Computed properties of HfZrTi2S8 (P-1)

This crystal was modelled from ZrTiSe4 (C2/m) by replacing Se by S, then replacing 50% of the Zr by Hf in an ordered pattern.

HSE06+D3: hybrid DFT (VASP), gave the structure
r2SCAN+D3(BJ): meta-GGA DFT (our DFT code), relaxed for itself

Computing times, on virtual CPUs of a shared AMD EPYC server
Method | k-points | One run
HSE06+D3 (VASP) | 3×3×2 | not given
r2SCAN+D3(BJ) (our DFT code) | 5×5×4 | 85 s on 1 CPU
MS1 (VASP) | 5×5×4 | not given
r2SCAN+rVV10+SOC (our DFT code) | 5×5×4 | 59 s on 4 CPUs
PBE0 (VASP) | 3×3×2 | not given
One run is the wall time to compute the 12-atom cell from scratch, at fixed geometry with those k-points, plus any analysis of its bands, orbitals and charges, which differs between methods. Semilocal runs correct the energies, forces and stresses of HSE06+D3 (VASP) for a coarse k-mesh, and a single run's time leaves them out.

The formation energy's elemental references include the S8 molecule. HSE06+D3 (VASP): In tests on layered crystals, this functional mostly had a layer's own lattice within 1%, but put the layers 2 to 3% too far apart. The HSE06+D3 k-mesh is coarse, which can put its gap about 0.05 eV off.

Band gap (eV): HSE06+D3 gives 1.13, r2SCAN+D3(BJ) gives 0.55
Formation energy (eV/atom): r2SCAN+D3(BJ) gives −1.717
Volume per atom (Å³): HSE06+D3 gives 21.15, r2SCAN+D3(BJ) gives 20.84
Harmonic-mean hole mass (m_e): r2SCAN+D3(BJ) gives 0.65

In HSE06+D3 the gap is direct in this ordered cell; the valence edge is mainly S p; the conduction edge is mainly Ti d. PBE0 typically makes a semiconductor's gap 0.5 eV too wide. The hybrid PBE0 in the program VASP disagrees on the band gap, giving 1.76 eV. Local-orbital LDA in the program GPAW disagrees on the band gap, giving 0.21 eV. The tight-binding model GFN1-xTB has no result, as it relaxes the crystal to another structure.

At 0 K, rVV10 in our DFT code finds it unstable, with imaginary vibration at the zone centre (down to 93i cm⁻¹).

data_HfZrTi2S8
_symmetry_space_group_name_H-M 'P-1'
_symmetry_Int_Tables_number 2
_cell_length_a 6.874
_cell_length_b 6.894
_cell_length_c 7.037
_cell_angle_alpha 104.79
_cell_angle_beta 104.82
_cell_angle_gamma 118.53
loop_
_atom_site_label
_atom_site_fract_x
_atom_site_fract_y
_atom_site_fract_z
Ti1 0.5 0.5 0
Ti2 0.5 0.5 0.5
S1 0.4662 0.2294 0.6739
S2 0.463 0.227 0.1725
S3 0.0575 0.2999 0.8413
S4 0.0574 0.2999 0.3373
Hf1 0 0 0
Zr1 0 0 0.5